Relaxed structures: YAlO3

In YAlO3, one O atom in 24 (5-fold site) was replaced by C or Ge. All runs used one cell of 40 atoms, in which the atoms and the lattice relaxed.

YAlO3 (Pnma), relaxed in HSE12s:
{"group": "Pnma", "cell": {"a": 5.301, "b": 7.324, "c": 5.146}, "sites": [["Al", "4a", 0, 0, 0], ["O", "4c", 0.0223, 0.75, 0.9158], ["O", "8d", 0.206, 0.5444, 0.2943], ["Y", "4c", 0.0543, 0.25, 0.5124]]}

C substituting for O (5-fold site) in YAlO3 (Pnma), 1 in 24, spin-polarized, relaxed in HSE06:
40
Lattice="-5.3514 -0.0106 -5.1767 5.3849 -0.0251 -5.2112 -0.0069 -7.3531 5.1686" pbc="T T T"
Y -0.279 -1.85 -7.69
O 1.11 -3.378 -6.756
O 1.123 -0.338 -6.731
O -1.544 -3.363 -6.256
O -1.567 -0.354 -6.257
O 3.808 -0.374 -6.274
O -0.114 -5.555 -5.658
Y 2.39 -1.864 -5.282
Al 0.031 -3.708 -5.211
Y -2.962 -1.83 -5.218
Al 5.367 -0.032 -5.202
O 0.149 -1.855 -4.761
O 1.632 -4.055 -4.217
O -1.091 -7.017 -3.685
O -1.069 -4.015 -3.652
O 2.862 -1.846 -3.102
O -2.561 -1.845 -3.024
Y 0.339 -5.561 -2.713
Al 2.753 -3.715 -2.686
Al 2.703 -7.38 -2.626
Al -2.682 -3.698 -2.585
Y -0.343 -1.814 -2.56
Al 2.693 -0.018 -2.621
O 2.619 -5.569 -2.205
O -2.812 -5.541 -2.156
C 1.154 -3.417 -1.537
O 1.103 -0.365 -1.534
O -1.623 -3.35 -1.047
O -0.13 -5.528 -0.473
Al 0.018 -7.358 -0.026
Y -2.371 -5.543 0.029
Y 2.98 -5.503 0.026
Al -0.054 -3.643 0.044
O 0.112 -1.813 0.51
O -3.774 -7.032 1.048
O 1.586 -7.024 1.034
O 1.587 -4.018 1.07
O -1.086 -7.059 1.51
O -1.091 -4.031 1.529
Y 0.304 -5.534 2.523

C substituting for O (5-fold site) in YAlO3 (Pnma), 1 in 24, spin-polarized, relaxed in PBEsol:
40
Lattice="-5.3494 -0.0109 -5.1694 5.3857 -0.026 -5.2069 -0.0079 -7.3536 5.162" pbc="T T T"
Y -0.28 -1.848 -7.679
O 1.109 -3.373 -6.752
O 1.125 -0.344 -6.725
O 3.808 -0.381 -6.265
O -1.544 -3.356 -6.248
O -1.566 -0.359 -6.247
O -0.115 -5.555 -5.66
Y 2.387 -1.863 -5.281
Al 0.032 -3.709 -5.205
Y -2.967 -1.835 -5.221
Al 5.368 -0.03 -5.197
O 0.152 -1.858 -4.747
O 1.634 -4.061 -4.216
O -1.089 -7.011 -3.678
O -1.068 -4.021 -3.646
O 2.862 -1.845 -3.106
O -2.559 -1.847 -3.028
Y 0.347 -5.555 -2.71
Al 2.751 -3.714 -2.682
Al -2.681 -3.699 -2.583
Al -2.672 -0.006 -2.583
Al 2.693 -0.015 -2.618
Y -0.339 -1.827 -2.547
O 2.625 -5.57 -2.2
O -2.814 -5.541 -2.145
C 1.156 -3.42 -1.536
O 1.102 -0.37 -1.534
O -1.624 -3.346 -1.044
O -0.13 -5.528 -0.481
Al 0.018 -7.362 -0.025
Y -2.366 -5.545 0.035
Y 2.979 -5.503 0.023
Al -0.052 -3.643 0.041
O 0.113 -1.811 0.518
O -3.772 -7.027 1.044
O 1.587 -7.018 1.029
O 1.586 -4.026 1.064
O -1.084 -7.053 1.509
O -1.09 -4.036 1.529
Y 0.303 -5.535 2.517

C substituting for O (5-fold site) in YAlO3 (Pnma), 1 in 24, spin-polarized, relaxed in r2SCAN:
40
Lattice="-5.3469 -0.0101 -5.1907 5.3823 -0.0256 -5.2272 -0.0071 -7.3707 5.1836" pbc="T T T"
Y -0.267 -1.854 -7.716
O 1.115 -3.392 -6.771
O 1.13 -0.332 -6.744
O -1.537 -3.375 -6.28
O 3.813 -0.369 -6.298
O -1.558 -0.349 -6.28
O -0.106 -5.567 -5.666
Y 2.401 -1.867 -5.295
Al 0.032 -3.717 -5.227
Y -2.949 -1.836 -5.231
Al 5.364 -0.031 -5.218
O 0.144 -1.861 -4.783
O 1.628 -4.059 -4.227
O -1.095 -7.038 -3.7
O -1.074 -4.019 -3.669
O 2.853 -1.85 -3.102
O -2.565 -1.85 -3.024
Y 0.33 -5.572 -2.717
Al 2.749 -3.723 -2.695
Al 2.703 -7.399 -2.635
Al -2.68 -3.707 -2.592
Y -0.328 -1.823 -2.568
Al 2.691 -0.017 -2.628
O -2.803 -5.553 -2.168
O 2.629 -5.582 -2.222
C 1.159 -3.432 -1.535
O 1.108 -0.359 -1.532
O -1.615 -3.363 -1.055
O -0.123 -5.541 -0.466
Al 0.019 -7.378 -0.026
Y -2.379 -5.556 0.028
Y 2.965 -5.517 0.021
Al -0.05 -3.652 0.045
O 0.103 -1.816 0.505
O 1.579 -7.047 1.042
O -3.777 -7.053 1.057
O 1.58 -4.024 1.08
O -1.091 -7.082 1.508
O -1.095 -4.033 1.528
Y 0.291 -5.547 2.534

C substituting for O (5-fold site) in YAlO3 (Pnma), 1 in 24, spin-polarized, relaxed in HSE12s:
40
Lattice="-5.3254 -0.0104 -5.1559 5.3602 -0.0251 -5.1919 -0.0073 -7.3177 5.1486" pbc="T T T"
Y -0.273 -1.841 -7.662
O 1.107 -3.368 -6.728
O 1.12 -0.33 -6.703
O 3.793 -0.367 -6.252
O -1.534 -3.351 -6.234
O -1.557 -0.347 -6.235
O -0.109 -5.528 -5.629
Y 2.382 -1.855 -5.261
Al 0.032 -3.69 -5.191
Y -2.943 -1.821 -5.194
Al 5.342 -0.032 -5.183
O 0.146 -1.846 -4.75
O 1.624 -4.031 -4.199
O -1.086 -6.987 -3.672
O -1.065 -3.99 -3.64
O 2.848 -1.837 -3.084
O -2.553 -1.836 -3.004
Y 0.335 -5.536 -2.702
Al 2.743 -3.698 -2.678
Al 2.69 -7.343 -2.616
Al -2.669 -3.68 -2.575
Y -0.341 -1.803 -2.552
Al 2.681 -0.018 -2.611
O -2.795 -5.514 -2.154
O 2.611 -5.542 -2.203
C 1.149 -3.401 -1.531
O 1.099 -0.359 -1.527
O -1.613 -3.338 -1.044
O -0.127 -5.501 -0.464
Al 0.018 -7.322 -0.027
Y -2.363 -5.517 0.027
Y 2.964 -5.477 0.024
Al -0.055 -3.626 0.046
O 0.108 -1.804 0.502
O -3.758 -7.003 1.046
O 1.576 -6.995 1.032
O 1.578 -3.994 1.067
O -1.083 -7.031 1.502
O -1.087 -4.007 1.522
Y 0.3 -5.507 2.515
